Relaxed structures: Y2MnS4

In Y2MnS4, the spins of the Mn atoms were started parallel, alternating in sign from one plane of Mn to the next, or absent. Indices refer to the conventional cell of the ordered crystal (Cmc21). The atoms, the lattice and the sizes of the moments relaxed in each state.

Y2MnS4 (Cmc21), spins ferromagnetic, relaxed in PBEsol (GPAW):
{"group": "Cmc2_1", "cell": {"a": 3.741, "b": 12.133, "c": 12.658}, "sites": [["Mn", "4a", 0, 0.3728, 0.1622], ["S", "4a", 0, 0.0105, 0.2087], ["S", "4a", 0, 0.2585, 0.6096], ["S", "4a", 0, 0.2928, 0.3501], ["S", "4a", 0, 0.459, 0.9854], ["Y", "4a", 0, 0.1184, 0], ["Y", "4a", 0, 0.3619, 0.7967]]}

Y2MnS4 (Cmc21), spins alternating (001) planes, relaxed in PBEsol (GPAW):
{"group": "Cmc2_1", "cell": {"a": 3.741, "b": 12.114, "c": 12.653}, "sites": [["Mn", "4a", 0, 0.3726, 0.1624], ["S", "4a", 0, 0.0105, 0.2087], ["S", "4a", 0, 0.2583, 0.6094], ["S", "4a", 0, 0.2934, 0.3501], ["S", "4a", 0, 0.4586, 0.9856], ["Y", "4a", 0, 0.1182, 0.0001], ["Y", "4a", 0, 0.3617, 0.7965]]}

Y2MnS4 (Cmc21), no spin, relaxed in PBEsol (GPAW):
{"group": "Cmc2_1", "cell": {"a": 3.713, "b": 10.41, "c": 13.078}, "sites": [["Mn", "4a", 0, 0.3617, 0.1618], ["S", "4a", 0, 0.0064, 0.6897], ["S", "4a", 0, 0.2566, 0.624], ["S", "4a", 0, 0.3056, 0.3415], ["S", "4a", 0, 0.4366, 0.9953], ["Y", "4a", 0, 0.1345, 0.002], ["Y", "4a", 0, 0.3883, 0.7984]]}
